Relaxed structures: Cd2SnCuO4

In Cd2SnCuO4, every O atom was replaced by S or Se. Each began in the structure of Cd2SnCuO4, and the atoms and the lattice relaxed within its symmetry.

Cd2SnCuO4 (Imm2), unstable to distortion according to a learned potential, relaxed in r2SCAN+rVV10 (VASP):
{"group": "Imm2", "cell": {"a": 5.595, "b": 5.809, "c": 7.283}, "sites": [["Cd", "2a", 0, 0, 0.6575], ["Cd", "2b", 0, 0.5, 0.3771], ["Cu", "2b", 0, 0.5, 0.7908], ["O", "8e", 0.2461, 0.2247, 0.2633], ["Sn", "2a", 0, 0, 0.1213]]}

Cd2SnCuO4 (Imm2), unstable to distortion according to a learned potential, relaxed in rev-vdW-DF2 (VASP):
{"group": "Imm2", "cell": {"a": 5.638, "b": 5.832, "c": 7.42}, "sites": [["Cd", "2a", 0, 0, 0.6561], ["Cd", "2b", 0, 0.5, 0.3763], ["Cu", "2b", 0, 0.5, 0.7916], ["O", "8e", 0.2472, 0.2258, 0.2639], ["Sn", "2a", 0, 0, 0.1206]]}

Cd2SnCuS4 (Imm2), unstable to distortion according to a learned potential, relaxed in rev-vdW-DF2 (VASP):
{"group": "Imm2", "cell": {"a": 6.788, "b": 6.794, "c": 7.402}, "sites": [["Cd", "2a", 0, 0, 0.6111], ["Cd", "2b", 0, 0.5, 0.3978], ["Cu", "2b", 0, 0.5, 0.7991], ["S", "8e", 0.2407, 0.2642, 0.776], ["Sn", "2a", 0, 0, 0.088]]}

Cd2SnCuSe4 (Imm2), unstable to distortion according to a learned potential, relaxed in rev-vdW-DF2 (VASP):
{"group": "Imm2", "cell": {"a": 7.074, "b": 7.084, "c": 7.669}, "sites": [["Cd", "2a", 0, 0, 0.6034], ["Cd", "2b", 0, 0.5, 0.4261], ["Cu", "2b", 0, 0.5, 0.7975], ["Se", "8e", 0.2428, 0.2615, 0.7738], ["Sn", "2a", 0, 0, 0.0779]]}
